Relaxed structures: VRu

The amount of Mn in VRu was varied, by putting it in place of one V atom in cells of 32, 16 and 8 atoms. In each cell the atoms and the lattice relaxed.

VRu (Pm-3m), relaxed in optB86b-vdW (VASP):
{"group": "Pm-3m", "cell": {"a": 2.986}, "sites": [["Ru", "1b", 0.5, 0.5, 0.5], ["V", "1a", 0, 0, 0]]}

Mn substituting for V in VRu (Pm-3m), 6.25% Mn, spin-polarized, relaxed in r2SCAN (our DFT code) (doubtful: the cells may differ in a second way, such as a distortion that only some of them made, so their differences needn't come from the stated change):
{"group": "Fm-3m", "cell": {"a": 11.985}, "sites": [["Mn", "4a", 0, 0, 0], ["Ru", "32f", 0.123, 0.123, 0.377], ["Ru", "32f", 0.127, 0.127, 0.127], ["V", "4b", 0, 0, 0.5], ["V", "8c", 0.25, 0.25, 0.25], ["V", "24d", 0, 0.25, 0.25], ["V", "24e", 0, 0, 0.246]]}

Mn substituting for V in VRu (Pm-3m), 6.25% Mn, spin-polarized, relaxed in PBEsol (our DFT code) (doubtful: the cells may differ in a second way, such as a distortion that only some of them made, so their differences needn't come from the stated change):
{"group": "Fm-3m", "cell": {"a": 11.882}, "sites": [["Mn", "4a", 0, 0, 0], ["Ru", "32f", 0.122, 0.122, 0.378], ["Ru", "32f", 0.1273, 0.1273, 0.1273], ["V", "4b", 0, 0, 0.5], ["V", "8c", 0.25, 0.25, 0.25], ["V", "24d", 0, 0.25, 0.25], ["V", "24e", 0, 0, 0.2428]]}

Mn substituting for V in VRu (Pm-3m), 6.25% Mn, spin-polarized, relaxed in r2SCAN+rVV10 (our DFT code) (doubtful: the cells may differ in a second way, such as a distortion that only some of them made, so their differences needn't come from the stated change):
{"group": "Fm-3m", "cell": {"a": 11.952}, "sites": [["Mn", "4a", 0, 0, 0], ["Ru", "32f", 0.123, 0.123, 0.377], ["Ru", "32f", 0.1269, 0.1269, 0.1269], ["V", "4b", 0, 0, 0.5], ["V", "8c", 0.25, 0.25, 0.25], ["V", "24d", 0, 0.25, 0.25], ["V", "24e", 0, 0, 0.2459]]}

Mn substituting for V in VRu (Pm-3m), 12.5% Mn, spin-polarized, relaxed in r2SCAN (our DFT code) (doubtful: the cells may be in different spin or electronic states, so their differences needn't come from the stated change):
{"group": "Pm-3m", "cell": {"a": 5.991}, "sites": [["Mn", "1a", 0, 0, 0], ["Ru", "8g", 0.2518, 0.2518, 0.2518], ["V", "1b", 0.5, 0.5, 0.5], ["V", "3c", 0, 0.5, 0.5], ["V", "3d", 0, 0, 0.5]]}

Mn substituting for V in VRu (Pm-3m), 12.5% Mn, spin-polarized, relaxed in PBEsol (our DFT code):
{"group": "Pm-3m", "cell": {"a": 5.942}, "sites": [["Mn", "1a", 0, 0, 0], ["Ru", "8g", 0.2511, 0.2511, 0.2511], ["V", "1b", 0.5, 0.5, 0.5], ["V", "3c", 0, 0.5, 0.5], ["V", "3d", 0, 0, 0.5]]}

Mn substituting for V in VRu (Pm-3m), 12.5% Mn, spin-polarized, relaxed in r2SCAN+rVV10 (our DFT code) (doubtful: the cells may be in different spin or electronic states, so their differences needn't come from the stated change):
{"group": "Pm-3m", "cell": {"a": 5.974}, "sites": [["Mn", "1a", 0, 0, 0], ["Ru", "8g", 0.2517, 0.2517, 0.2517], ["V", "1b", 0.5, 0.5, 0.5], ["V", "3c", 0, 0.5, 0.5], ["V", "3d", 0, 0, 0.5]]}

Mn substituting for V in VRu (Pm-3m), 25% Mn, spin-polarized, relaxed in r2SCAN (our DFT code) (doubtful: the cells may be in different spin or electronic states, so their differences needn't come from the stated change):
{"group": "Im-3m", "cell": {"a": 5.986}, "sites": [["Mn", "2a", 0, 0, 0], ["Ru", "8c", 0.25, 0.25, 0.25], ["V", "6b", 0, 0, 0.5]]}

Mn substituting for V in VRu (Pm-3m), 25% Mn, spin-polarized, relaxed in PBEsol (our DFT code):
{"group": "Im-3m", "cell": {"a": 5.931}, "sites": [["Mn", "2a", 0, 0, 0], ["Ru", "8c", 0.25, 0.25, 0.25], ["V", "6b", 0, 0, 0.5]]}

Mn substituting for V in VRu (Pm-3m), 25% Mn, spin-polarized, relaxed in optB86b-vdW (VASP):
{"group": "Im-3m", "cell": {"a": 5.963}, "sites": [["Mn", "2a", 0, 0, 0], ["Ru", "8c", 0.25, 0.25, 0.25], ["V", "6b", 0, 0, 0.5]]}

Mn substituting for V in VRu (Pm-3m), 25% Mn, spin-polarized, relaxed in r2SCAN+rVV10 (our DFT code) (doubtful: the cells may be in different spin or electronic states, so their differences needn't come from the stated change):
{"group": "Im-3m", "cell": {"a": 5.969}, "sites": [["Mn", "2a", 0, 0, 0], ["Ru", "8c", 0.25, 0.25, 0.25], ["V", "6b", 0, 0, 0.5]]}

Mn substituting for V in VRu (Pm-3m), 25% Mn, spin-polarized, relaxed in HSE06 (our DFT code) (doubtful: the cells may be in different spin or electronic states, so their differences needn't come from the stated change):
{"group": "Im-3m", "cell": {"a": 6.005}, "sites": [["Mn", "2a", 0, 0, 0], ["Ru", "8c", 0.25, 0.25, 0.25], ["V", "6b", 0, 0, 0.5]]}

Mn substituting for V in VRu (Pm-3m), 25% Mn, spin-polarized, relaxed in HISS (our DFT code) (doubtful: the cells may be in different spin or electronic states, so their differences needn't come from the stated change):
{"group": "Im-3m", "cell": {"a": 6.034}, "sites": [["Mn", "2a", 0, 0, 0], ["Ru", "8c", 0.25, 0.25, 0.25], ["V", "6b", 0, 0, 0.5]]}
